Relaxed structures: Rh4Co

In Rh4Co, a fraction x of the Co atoms was replaced by Ni. Every composition used one cell of 10 atoms with 2 of these sites, and the atoms and the lattice relaxed.

Rh4Co (C2/m), spin-polarized, relaxed in PBEsol:
{"group": "C2/m", "cell": {"a": 4.591, "b": 2.647, "c": 10.804, "beta": 98.15}, "sites": [["Co", "2a", 0, 0, 0], ["Rh", "4i", 0.1032, 0.5, 0.8091], ["Rh", "4i", 0.2007, 0, 0.602]]}

Rh4Co (C2/m), spin-polarized, relaxed in r2SCAN (doubtful):
{"group": "C2/m", "cell": {"a": 4.625, "b": 2.665, "c": 10.891, "beta": 98.24}, "sites": [["Co", "2a", 0, 0, 0], ["Rh", "4i", 0.1037, 0.5, 0.8088], ["Rh", "4i", 0.2012, 0, 0.6015]]}

Rh8CoNi (P2/m), spin-polarized, relaxed in r2SCAN (doubtful):
{"group": "P2/m", "cell": {"a": 4.63, "b": 2.664, "c": 10.858, "beta": 98.35}, "sites": [["Co", "1e", 0.5, 0.5, 0], ["Ni", "1a", 0, 0, 0], ["Rh", "2m", 0.2019, 0, 0.6025], ["Rh", "2m", 0.3937, 0, 0.1911], ["Rh", "2n", 0.1049, 0.5, 0.8086], ["Rh", "2n", 0.2983, 0.5, 0.3988]]}

Rh8CoNi (P2/m), spin-polarized, relaxed in HSE06 (doubtful):
{"group": "P2/m", "cell": {"a": 4.632, "b": 2.674, "c": 10.887, "beta": 98.87}, "sites": [["Co", "1e", 0.5, 0.5, 0], ["Ni", "1a", 0, 0, 0], ["Rh", "2m", 0.2033, 0, 0.5998], ["Rh", "2m", 0.3866, 0, 0.195], ["Rh", "2n", 0.108, 0.5, 0.8066], ["Rh", "2n", 0.2955, 0.5, 0.3993]]}

Rh4Ni (C2/m), spin-polarized, relaxed in PBEsol:
{"group": "C2/m", "cell": {"a": 4.597, "b": 2.651, "c": 10.764, "beta": 98.19}, "sites": [["Ni", "2a", 0, 0, 0], ["Rh", "4i", 0.1027, 0.5, 0.8083], ["Rh", "4i", 0.2009, 0, 0.6026]]}

Rh4Ni (C2/m), spin-polarized, relaxed in r2SCAN (doubtful):
{"group": "C2/m", "cell": {"a": 4.622, "b": 2.665, "c": 10.841, "beta": 98.19}, "sites": [["Ni", "2a", 0, 0, 0], ["Rh", "4i", 0.1029, 0.5, 0.8084], ["Rh", "4i", 0.2008, 0, 0.6021]]}
